Relaxed structures: La2O3

One point defect at a time was put into La2O3: O vacancy (4-fold site); O vacancy (6-fold site); La vacancy. The perfect cell has 30 atoms. Its lattice was held, and the atoms relaxed.

A neutral O vacancy (4-fold site) in La2O3 (P-3m1), 30-atom cell, relaxed in PBEsol (GPAW):
{"group": "P31m", "cell": {"a": 6.773, "c": 12.088}, "sites": [["La", "1a", 0, 0, 0.387], ["La", "1a", 0, 0, 0.8818], ["La", "2b", "1/3", "2/3", 0.3769], ["La", "2b", "1/3", "2/3", 0.8778], ["La", "3c", 0, 0.6584, 0.1227], ["La", "3c", 0, 0.6665, 0.6244], ["O", "1a", 0, 0, 0.6761], ["O", "2b", "1/3", "2/3", 0.179], ["O", "2b", "1/3", "2/3", 0.6771], ["O", "3c", 0, 0.3403, 0.4973], ["O", "3c", 0, 0.345, 0.9998], ["O", "3c", 0, 0.6696, 0.8227], ["O", "3c", 0, 0.6755, 0.3185]]}

A neutral O vacancy (6-fold site) in La2O3 (P-3m1), 30-atom cell, relaxed in PBEsol (GPAW):
{"group": "P-31m", "cell": {"a": 6.773, "c": 12.088}, "sites": [["La", "6k", 0, 0.3318, 0.6209], ["La", "6k", 0, 0.3418, 0.126], ["O", "1b", 0, 0, 0.5], ["O", "2c", "1/3", "2/3", 0], ["O", "2d", "1/3", "2/3", 0.5], ["O", "6k", 0, 0.3262, 0.8215], ["O", "6k", 0, 0.3371, 0.3255]]}

A neutral La vacancy in La2O3 (P-3m1), 30-atom cell, spin-polarized, relaxed in PBEsol (GPAW):
{"group": "P31m", "cell": {"a": 6.773, "c": 12.088}, "sites": [["La", "1a", 0, 0, 0.6116], ["La", "2b", "1/3", "2/3", 0.122], ["La", "2b", "1/3", "2/3", 0.6216], ["La", "3c", 0, 0.3303, 0.8777], ["La", "3c", 0, 0.3381, 0.3727], ["O", "1a", 0, 0, 0.3981], ["O", "1a", 0, 0, 0.8255], ["O", "2b", "1/3", "2/3", 0.3223], ["O", "2b", "1/3", "2/3", 0.8164], ["O", "3c", 0, 0.3221, 0.6762], ["O", "3c", 0, 0.3501, 0.18], ["O", "3c", 0, 0.6255, 0.9829], ["O", "3c", 0, 0.6291, 0.503]]}
